Relaxed structures: Y2ZnO4

Biaxial strain was applied to Y2ZnO4 in the (11-20) plane. Positive strain is tensile. The atoms and the rest of the lattice relaxed, so that the only stress is the imposed one.

Y2ZnO4 (R3m), -1.5% biaxial strain in the (11-20) plane, relaxed in PBE (VASP):
{"group": "Cm", "cell": {"a": 6.241, "b": 3.714, "c": 9.021, "beta": 103.33}, "sites": [["O", "2a", 0.1289, 0, 0.3764], ["O", "2a", 0.2029, 0.5, 0.1145], ["O", "2a", 0.2966, 0, 0.8901], ["O", "2a", 0.3706, 0.5, 0.6246], ["Y", "2a", 0.0067, 0, 0.0162], ["Y", "2a", 0.2139, 0, 0.64], ["Zn", "2a", 0.2805, 0.5, 0.3381]]}

Y2ZnO4 (R3m), -3% biaxial strain in the (11-20) plane, relaxed in PBE (VASP):
{"group": "Cm", "cell": {"a": 6.146, "b": 3.777, "c": 8.884, "beta": 103.33}, "sites": [["O", "2a", 0.1318, 0, 0.3721], ["O", "2a", 0.2004, 0.5, 0.1152], ["O", "2a", 0.2964, 0, 0.8908], ["O", "2a", 0.3643, 0.5, 0.6191], ["Y", "2a", 0.0101, 0, 0.0217], ["Y", "2a", 0.2149, 0, 0.6397], ["Zn", "2a", 0.2821, 0.5, 0.3415]]}

Y2ZnO4 (R3m), -4.5% biaxial strain in the (11-20) plane, relaxed in PBE (VASP):
{"group": "Cm", "cell": {"a": 6.051, "b": 3.85, "c": 8.747, "beta": 103.33}, "sites": [["O", "2a", 0.1354, 0, 0.3672], ["O", "2a", 0.197, 0.5, 0.1157], ["O", "2a", 0.2955, 0, 0.8914], ["O", "2a", 0.3584, 0.5, 0.6145], ["Y", "2a", 0.0139, 0, 0.0277], ["Y", "2a", 0.2168, 0, 0.6393], ["Zn", "2a", 0.2831, 0.5, 0.3443]]}

Y2ZnO4 (R3m), -4.5% biaxial strain in the (11-20) plane, other dimensions held, relaxed in PBE (VASP):
{"group": "Cm", "cell": {"a": 6.051, "b": 3.658, "c": 8.747, "beta": 103.33}, "sites": [["O", "2a", 0.1298, 0, 0.3699], ["O", "2a", 0.201, 0.5, 0.1165], ["O", "2a", 0.2977, 0, 0.8909], ["O", "2a", 0.3655, 0.5, 0.6148], ["Y", "2a", 0.0093, 0, 0.0236], ["Y", "2a", 0.2154, 0, 0.6405], ["Zn", "2a", 0.2813, 0.5, 0.3438]]}
